Crystal record: W3ReS7Te (P3m1)

This crystal was built from Mo3ReS7Te (P3m1; itself made from MoS2 by substitution) by replacing Mo by W.

Method
Our DFT code relaxed the cell in rVV10, with our DFT code's soft PAW datasets, plane waves to 420 eV, Gaussian smearing of 0.1 eV.

Computing times, on virtual CPUs of a shared Intel Xeon (Granite Rapids) server
Method | k-points | One run
rVV10 (our DFT code) | 10×10×1 | 1.7 min on 1 CPU
r2SCAN+rVV10 (VASP) | 10×10×1 | not given
One run is the wall time to compute the 12-atom cell from scratch, at fixed geometry with those k-points, plus any analysis of its bands, orbitals and charges, which differs between methods.

The formation energy's elemental references include the S8 molecule. The density of states is a broadened average over interpolated bands, and can be 20% or more from the value at the Fermi level itself. The geometry comes from the rVV10 functional, which tends to make lattice constants too large, by up to about 3%.

Structure
The crystal is trigonal (P3m1). Its primitive cell in POSCAR format:
W3ReS7Te
1.0
3.2281 0 0
-1.6141 -2.7956 0
0 0 -25.6695
S W Te Re
7 3 1 1
Direct
0.3333 0.6667 0.6916
0.6667 0.3333 0.8111
0.3333 0.6667 0.5685
0.6667 0.3333 0.9341
0.3333 0.6667 0.1768
0.3333 0.6667 0.0536
0.6667 0.3333 0.4487
0.3333 0.6667 0.8726
0.6667 0.3333 0.6301
0.6667 0.3333 0.1152
0.6667 0.3333 0.3071
0.3333 0.6667 0.3907

Properties
Property | rVV10
Formation energy (eV/atom) | −0.676
Volume per atom (Å³) | 19.30
Density of states within 0.4 eV of E_F (states/eV per atom) | 0.16

It has no band gap in rVV10, and the states at the Fermi level are mainly Re d.